Crystal record: CsMn4O5F (P-4m2)

The starting structure is that of KNb4O5F (P4/mmm), with Nb replaced by Mn, and K replaced by Cs.

VASP relaxed the atoms and the lattice in PBE+U, with PBE PAW potentials (O, F, Mn_pv, Cs_sv), a 520 eV cutoff, Gaussian smearing of 0.05 eV, U = 3.9 eV on Mn d and 6×6×3 k-points along the computed cell's own vectors. r2SCAN was run once at that geometry, with no U, from the same starting spins. The spins are collinear and spin–orbit coupling is left out, so no moment has an orbital part. An atom's moment is the part within a sphere round it, so the atoms' moments needn't add up to the cell's. In a test, such moments on V to Ni lay typically 0.2 to 0.4 μB from measured ordered moments. In a test, a search of spin orders like the one below ended with antiparallel spins for three in four known antiferromagnets, and with parallel ones for seven in eight ferromagnets.

Computing times, on virtual CPUs of a shared Intel Xeon server
Method | k-points | Work | Runs | Total CPU time
PBE+U (VASP) | 6×6×3 | 1 cell of 11 atoms, relaxed | 10 | 2.9 h
r2SCAN (VASP) | 6×6×3 | 1 cell of 11 atoms, fixed geometry | 1 | 47 min
A total includes any relaxation, mostly from another method's geometry, and further runs for band edges, spin states, other properties or references, whose cells and meshes can differ.

The relaxed crystal lies within 0.1 Å of the higher symmetry P4/mmm. In a test of crystals so near a higher symmetry, about one in twenty had stopped over 1 meV per atom short of its minimum. In a metal, r2SCAN tends to overstate moments. The PBE+U formation energy is against the pure elements, each relaxed by the same method but with no U on Mn. It includes the fitted corrections of Wang et al. (2021) that the Materials Project uses: −0.687 eV for each O, −0.462 eV for each F and −1.668 eV for each Mn. In a test on known compounds, such values lay typically 0.05 eV per atom from measured enthalpies, and over 0.18 in one case of ten. It doesn't show whether the crystal is stable against other compounds.

The crystal is tetragonal (P-4m2). Its 11-atom cell in POSCAR format:
CsMn4O5F
1.0
4.122 0 0
0 4.122 0
0 0 8.7433
O F Mn Cs
5 1 4 1
Direct
0 0.5 0.2207
0 0.5 0.7854
0.5 0 0.2146
0 0 0
0.5 0 0.7793
0.5 0.5 0.5
0.5 0.5 0.2529
0.5 0.5 0.7471
0.5 0 0.9963
0 0.5 0.0037
0 0 0.5

Spin moments in μB, in the same order of atoms:
PBE+U: −0.01 0.10 −0.10 0.00 0.01 0.00 4.30 −4.30 3.84 −3.84 0.00
r2SCAN: −0.01 0.02 −0.02 0.00 0.01 0.00 4.08 −4.08 3.53 −3.53 0.00

Property | Method and value
Net spin moment of the 11-atom cell | PBE+U gives 0.00 μB, r2SCAN gives 0.00 μB
Formation energy | PBE+U gives −1.827 eV/atom
Volume | PBE+U gives 13.50 Å³ per atom

In PBE+U the state given has antiparallel spins that cancel, and no gap or one of under 0.1 eV. Its spins started with sizes of 5 μB on Mn. The crystal was first relaxed from a start with parallel spins, and two other patterns of signs were then tried at that geometry. The lower lay 31 meV per atom of Mn below the first state, so it was relaxed in its turn and is the one given. The first had parallel spins, with a net moment of 16.00 μB for this cell. An order that wasn't tried may lie lower. The relaxation kept the symmetry of the atoms and their starting spins. Any distortions of under 0.02 Å were then averaged out. The crystal started in the space group P4/mmm and ended in P-4m2. That change may belong to this one state at 0 K, and need not be seen in a sample.